Mg3AgIn12 (P4/mmm)

The starting structure is a calculated one from the Alexandria database (agm005895349).

Method
r2SCAN: meta-GGA DFT (our DFT code), gave the structure
PBEsol: plane-wave DFT (our DFT code), relaxed for itself
PET-MAD-S 1.6: machine-learned potential, relaxed for itself
WC: plane-wave DFT with the Wu-Cohen GGA (Quantum ESPRESSO), at the r2SCAN geometry

Computing times, on virtual CPUs of a shared AMD EPYC server
Method | k-points | One run
r2SCAN (our DFT code) | 7×7×2 | 1.8 min on 1 CPU
r2SCAN (VASP) | 7×7×2 | not given
PBEsol (our DFT code) | 7×7×2 | 70 s on 1 CPU
WC (Quantum ESPRESSO) | 7×7×2 | not given
TM (VASP) | 7×7×2 | not given
r2SCAN (our DFT code, second run) | 7×7×2 | 66 s on 1 CPU
HISS (our DFT code) | 7×7×2 | 2.6 min on 8 CPUs
HSE06 (our DFT code) | 7×7×2 | 2.6 min on 8 CPUs
PET-MAD-S 1.6 | n/a | under 1 s on 1 CPU
One run is the wall time to compute the 16-atom cell from scratch, at fixed geometry with those k-points, plus any analysis of its bands, orbitals and charges, which differs between methods.

The density of states is a broadened average over interpolated bands, and can be 20% or more from the value at the Fermi level itself.

Properties
Property | r2SCAN | PBEsol | PET-MAD-S 1.6 | WC
Formation energy (eV/atom) | −0.042 | −0.041 | −0.046 | n/a
Bulk modulus (GPa) | n/a | 48 | 44 | n/a
Density of states within 0.4 eV of E_F (states/eV per atom) | 0.36 | 0.39 | n/a | 0.40

Stability
At 0 K, PBEsol finds no imaginary vibration at the zone centre.

Structure
The crystal is tetragonal (P4/mmm). Its primitive cell in fractional coordinates:
a, b, c = 4.58, 4.58, 18.294 Å; α, β, γ = 90°, 90°, 90°
Mg 0 0 0
Mg 0 0 0.2519
Mg 0 0 0.7481
Ag 0 0 0.5
In 0.5 0.5 0
In 0.5 0.5 0.5
In 0.5 0.5 0.2517
In 0.5 0.5 0.7483
In 0 0.5 0.1263
In 0 0.5 0.8737
In 0.5 0 0.1263
In 0.5 0 0.8737
In 0 0.5 0.3789
In 0 0.5 0.6211
In 0.5 0 0.3789
In 0.5 0 0.6211